Relaxed structures: PbO

In PbO, every Pb atom was replaced by Sr, Sn or Ba. Each began in the structure of PbO, and the atoms and the lattice relaxed within its symmetry.

PbO (P4/nmm), relaxed in rev-vdW-DF2 (CP2K):
{"group": "P4/nmm", "origin": 2, "cell": {"a": 4.101, "c": 5.293}, "sites": [["O", "2a", 0.25, 0.75, 0], ["Pb", "2c", 0.25, 0.25, 0.7743]]}

SrO (P4/nmm), unstable to distortion according to a learned potential, relaxed in r2SCAN+D3(BJ) (VASP):
{"group": "P4/nmm", "origin": 2, "cell": {"a": 4.407, "c": 3.35}, "sites": [["O", "2a", 0.25, 0.75, 0], ["Sr", "2c", 0.25, 0.25, 0.6807]]}

SrO (P4/nmm), unstable to distortion according to a learned potential, relaxed in rev-vdW-DF2 (CP2K):
{"group": "P4/nmm", "origin": 2, "cell": {"a": 4.454, "c": 3.427}, "sites": [["O", "2a", 0.25, 0.75, 0], ["Sr", "2c", 0.25, 0.25, 0.6911]]}

SnO (P4/nmm), relaxed in rev-vdW-DF2 (CP2K):
{"group": "P4/nmm", "origin": 2, "cell": {"a": 3.912, "c": 5.046}, "sites": [["O", "2a", 0.25, 0.75, 0], ["Sn", "2c", 0.25, 0.25, 0.7671]]}

BaO (P4/nmm), unstable to distortion according to a learned potential, relaxed in r2SCAN+D3(BJ) (VASP):
{"group": "P4/nmm", "origin": 2, "cell": {"a": 4.65, "c": 3.687}, "sites": [["Ba", "2c", 0.25, 0.25, 0.6973], ["O", "2a", 0.25, 0.75, 0]]}

BaO (P4/nmm), unstable to distortion according to a learned potential, relaxed in rev-vdW-DF2 (CP2K):
{"group": "P4/nmm", "origin": 2, "cell": {"a": 4.736, "c": 3.797}, "sites": [["Ba", "2c", 0.25, 0.25, 0.7029], ["O", "2a", 0.25, 0.75, 0]]}

BaO (P4/nmm), held on the lattice of PbO, relaxed in r2SCAN+D3(BJ) (VASP):
{"group": "P4/nmm", "origin": 2, "cell": {"a": 3.992, "c": 5.033}, "sites": [["Ba", "2c", 0.25, 0.25, 0.7409], ["O", "2a", 0.25, 0.75, 0]]}

BaO (P4/nmm), held on the lattice of PbO, relaxed in rev-vdW-DF2 (CP2K):
{"group": "P4/nmm", "origin": 2, "cell": {"a": 4.1, "c": 5.294}, "sites": [["Ba", "2c", 0.25, 0.25, 0.7492], ["O", "2a", 0.25, 0.75, 0]]}
